Relaxed structures: Pb4S3Se

In Pb4S3Se, one Se atom in 4 was replaced by P, Sb or I. All runs used one cell of 32 atoms, in which the atoms and the lattice relaxed.

Pb4S3Se (Pmmm), relaxed in r2SCAN (VASP):
{"group": "Pmmm", "cell": {"a": 4.259, "b": 6.032, "c": 8.526}, "sites": [["Pb", "1f", 0.5, 0.5, 0], ["Pb", "1h", 0.5, 0.5, 0.5], ["Pb", "2q", 0, 0, 0.2575], ["S", "1d", 0.5, 0, 0.5], ["S", "2r", 0, 0.5, 0.2513], ["Se", "1b", 0.5, 0, 0]]}

Pb4S3Se (Pmmm), relaxed in PBEsol (GPAW):
{"group": "Pmmm", "cell": {"a": 4.203, "b": 5.951, "c": 8.41}, "sites": [["Pb", "1f", 0.5, 0.5, 0], ["Pb", "1h", 0.5, 0.5, 0.5], ["Pb", "2q", 0, 0, 0.2577], ["S", "1d", 0.5, 0, 0.5], ["S", "2r", 0, 0.5, 0.2511], ["Se", "1b", 0.5, 0, 0]]}

P substituting for Se in Pb4S3Se (Pmmm), 1 in 4, relaxed in r2SCAN (VASP):
{"group": "Fmmm", "cell": {"a": 11.992, "b": 16.96, "c": 16.985}, "sites": [["P", "4a", 0, 0, 0], ["Pb", "8d", 0.25, 0, 0.25], ["Pb", "8e", 0.25, 0.25, 0], ["Pb", "8f", 0.25, 0.25, 0.25], ["Pb", "8g", 0.243, 0, 0], ["Pb", "16m", 0, 0.1239, 0.1204], ["Pb", "16m", 0, 0.1295, 0.3745], ["S", "8c", 0, 0.25, 0.25], ["S", "8h", 0, 0.2498, 0], ["S", "32p", 0.25, 0.1255, 0.3751], ["Se", "4b", 0, 0, 0.5], ["Se", "8i", 0, 0, 0.2503]]}

P substituting for Se in Pb4S3Se (Pmmm), 1 in 4, relaxed in PBEsol (GPAW):
{"group": "Fmmm", "cell": {"a": 11.836, "b": 16.726, "c": 16.757}, "sites": [["P", "4a", 0, 0, 0], ["Pb", "8d", 0.25, 0, 0.25], ["Pb", "8e", 0.25, 0.25, 0], ["Pb", "8f", 0.25, 0.25, 0.25], ["Pb", "8g", 0.2428, 0, 0], ["Pb", "16m", 0, 0.1239, 0.1205], ["Pb", "16m", 0, 0.1295, 0.3747], ["S", "8c", 0, 0.25, 0.25], ["S", "8h", 0, 0.2499, 0], ["S", "32p", 0.25, 0.1255, 0.375], ["Se", "4b", 0, 0, 0.5], ["Se", "8i", 0, 0, 0.2504]]}

Sb substituting for Se in Pb4S3Se (Pmmm), 1 in 4, relaxed in r2SCAN (VASP):
{"group": "Fmmm", "cell": {"a": 12.057, "b": 17.086, "c": 17.086}, "sites": [["Pb", "8d", 0.25, 0, 0.25], ["Pb", "8e", 0.25, 0.25, 0], ["Pb", "8f", 0.25, 0.25, 0.25], ["Pb", "8g", 0.2463, 0, 0.5], ["Pb", "16m", 0, 0.1294, 0.3743], ["Pb", "16m", 0, 0.1301, 0.1261], ["S", "8c", 0, 0.25, 0.25], ["S", "8h", 0, 0.2492, 0.5], ["S", "32p", 0.2492, 0.1259, 0.3747], ["Sb", "4a", 0, 0, 0], ["Se", "4b", 0, 0, 0.5], ["Se", "8i", 0, 0, 0.2506]]}

Sb substituting for Se in Pb4S3Se (Pmmm), 1 in 4, relaxed in PBEsol (GPAW):
{"group": "Fmmm", "cell": {"a": 11.907, "b": 16.844, "c": 16.849}, "sites": [["Pb", "8d", 0.25, 0, 0.25], ["Pb", "8e", 0.25, 0.25, 0], ["Pb", "8f", 0.25, 0.25, 0.25], ["Pb", "8g", 0.2465, 0, 0.5], ["Pb", "16m", 0, 0.1292, 0.3745], ["Pb", "16m", 0, 0.1304, 0.1261], ["S", "8c", 0, 0.25, 0.25], ["S", "8h", 0, 0.2492, 0.5], ["S", "32p", 0.2493, 0.1258, 0.3747], ["Sb", "4a", 0, 0, 0], ["Se", "4b", 0, 0, 0.5], ["Se", "8i", 0, 0, 0.2504]]}

I substituting for Se in Pb4S3Se (Pmmm), 1 in 4, relaxed in r2SCAN (VASP):
{"group": "Fmmm", "cell": {"a": 12.146, "b": 16.963, "c": 17.335}, "sites": [["I", "4a", 0, 0, 0], ["Pb", "8d", 0.25, 0, 0.25], ["Pb", "8e", 0.25, 0.25, 0], ["Pb", "8f", 0.25, 0.25, 0.25], ["Pb", "8g", 0.2369, 0, 0.5], ["Pb", "16m", 0, 0.1251, 0.3719], ["Pb", "16m", 0, 0.1318, 0.1364], ["S", "8c", 0, 0.25, 0.25], ["S", "8i", 0, 0, 0.2501], ["S", "32p", 0.25, 0.125, 0.3743], ["Se", "4b", 0, 0, 0.5], ["Se", "8h", 0, 0.2495, 0]]}

I substituting for Se in Pb4S3Se (Pmmm), 1 in 4, relaxed in PBEsol (GPAW):
{"group": "Fmmm", "cell": {"a": 11.982, "b": 16.78, "c": 17.047}, "sites": [["I", "4a", 0, 0, 0], ["Pb", "8d", 0.25, 0, 0.25], ["Pb", "8e", 0.25, 0.25, 0], ["Pb", "8f", 0.25, 0.25, 0.25], ["Pb", "8g", 0.2375, 0, 0.5], ["Pb", "16m", 0, 0.1251, 0.3718], ["Pb", "16m", 0, 0.1314, 0.1361], ["S", "8c", 0, 0.25, 0.25], ["S", "8i", 0, 0, 0.2502], ["S", "32p", 0.2499, 0.1249, 0.1255], ["Se", "4b", 0, 0, 0.5], ["Se", "8h", 0, 0.2492, 0]]}
